Relaxed structures: CdHgSe2

Films of CdHgSe2 with (11-20) faces were cut to different thicknesses. Each has the bulk's composition, and bare surfaces. The in-plane lattice was held at the bulk's, and all atoms relaxed.

The (11-20) surface of CdHgSe2 (P3m1), 4.4 Å film, relaxed in PBE (VASP):
8
Lattice="7.2024 0 0 0 7.6429 0 0 0 15.2056" pbc="T T F"
Se 2.583 1.363 6.308
Se 6.164 3.746 6.288
Hg 0.135 1.561 7.275
Cd 3.734 3.52 7.264
Hg 0.135 5.383 7.931
Cd 3.734 7.341 7.942
Se 2.583 5.185 8.898
Se 6.164 7.568 8.918

The (11-20) surface of CdHgSe2 (P3m1), 6.6 Å film, relaxed in PBE (VASP):
12
Lattice="7.2024 0 0 0 7.6429 0 0 0 17.4111" pbc="T T F"
Se 6.235 3.992 6.332
Se 2.691 1.084 6.367
Hg 0.234 1.747 6.911
Cd 3.767 3.387 6.957
Se 6.211 0.073 8.706
Se 2.592 5.029 8.706
Hg 6.931 5.063 8.706
Cd 3.464 7.629 8.706
Hg 0.234 1.747 10.5
Cd 3.767 3.387 10.455
Se 2.691 1.084 11.044
Se 6.235 3.992 11.079

The (11-20) surface of CdHgSe2 (P3m1), 8.8 Å film, relaxed in PBE (VASP):
16
Lattice="7.2024 0 0 0 7.6429 0 0 0 19.6167" pbc="T T F"
Se 2.699 1.162 6.336
Se 6.245 3.916 6.296
Hg 0.242 1.703 7.026
Cd 3.804 3.406 7.086
Hg 7.073 5.092 8.533
Cd 3.508 7.636 8.581
Se 6.23 0.035 8.752
Se 2.636 5.073 8.772
Se 2.636 1.252 10.845
Se 6.23 3.856 10.865
Cd 3.508 3.815 11.035
Hg 7.073 1.27 11.084
Cd 3.804 7.228 12.53
Hg 0.242 5.524 12.591
Se 6.245 0.094 13.321
Se 2.699 4.984 13.28
